Tetragonal Hf3Ru2Cu from first principles

This crystal was derived from Hf3Ru2Ir (P4/mmm) by replacing Ir by Cu.

Method
r2SCAN: meta-GGA DFT (our DFT code), gave the structure
PBEsol: plane-wave DFT (our DFT code), relaxed for itself

Computing times, on virtual CPUs of a shared AMD EPYC server
Method | k-points | One run
r2SCAN (our DFT code) | 11×11×4 | 55 s on 1 CPU
PBEsol (our DFT code) | 11×11×4 | 42 s on 1 CPU
SCAN+rVV10 (VASP) | 11×11×4 | not given
r2SCAN+rVV10 (VASP) | 11×11×4 | not given
HSE06 (our DFT code) | 9×9×3 | 55 s on 4 CPUs
HISS+SOC (our DFT code) | 9×9×3 | 1.9 min on 16 CPUs
PBEsol+DMFT (w2dynamics) | 12×12×4 | not given
One run is the wall time to compute the 6-atom cell from scratch, at fixed geometry with those k-points, plus any analysis of its bands, orbitals and charges, which differs between methods. DMFT's k-points and times are for primitive cells, which can have fewer atoms, and one run covers its bands and all the iterations of its loop.

The plasma energy is the unscreened one, from the bands' slopes on the Fermi surface, which was sampled on a fine grid of its own, and not on the k-mesh. It is not the plasmon's energy, which is shifted by transitions between bands. Among metals that have been measured, Drude fits to optical data mostly come within 10% of such values for simple and noble metals. They are up to about 40% lower for transition metals and their compounds, and lower still for strongly correlated ones. The mean over directions is a root mean square. Spin-orbit coupling can matter with Hf: in tests on metals with 5d elements, it lowered the plasma energy by 5% typically and 17% at most. The resistivity is only the part that phonons cause in a perfect, ordered crystal, by the Boltzmann equation with harmonic phonons and no thermal expansion. In tests, half of 74 compounds measured 1.1 to 2 times r2SCAN's value, or 1.2 to 2.1 times PBEsol's, in part from their defects. A quarter measured more, carbides often several times as much, and a few about a third less than was computed. Spin-orbit coupling is left out, and can matter with Hf: in tests with Ta, W, Re, Ir and Pt, leaving it out put the resistivity 4 to 36% low. The mean over directions is the inverse of the mean conductivity, and is near a polycrystal's value.

Properties
Property | r2SCAN | PBEsol
Formation energy (eV/atom) | −0.602 | −0.538
Volume per atom (Å³) | 16.83 | 16.50
Resistivity from phonons at 300 K (mean over directions), in μΩ cm | 28.2 | 23.6
Drude plasma energy (mean over directions), in eV | 4.07 | 4.08

It has no band gap in r2SCAN. It has none in HSE06 or HISS+SOC either. Dynamical mean-field theory (PBEsol+DMFT in w2dynamics; U = 4.7 eV and J = 0.62 eV on Ru d) describes the paramagnet at 600 K. Such results depend on U and J. The paramagnet is a Fermi liquid. It has a mass enhancement of 1.0 and no large unscreened d moment.

Stability
At 0 K, r2SCAN finds no imaginary vibration in a supercell of 192 atoms, though the machine-learned potential SevenNet-l3i5 finds it unstable, with imaginary vibration in a supercell of 24 atoms (down to 47i cm⁻¹).

Structure
The crystal is tetragonal (P4/mmm). Its primitive cell in POSCAR format:
Hf3Ru2Cu
1.0
3.212 0 0
0 3.212 0
0 0 9.7897
Ru Hf Cu
2 3 1
Direct
0.5 0.5 0.1671
0.5 0.5 0.8329
0 0 0
0 0 0.3322
0 0 0.6678
0.5 0.5 0.5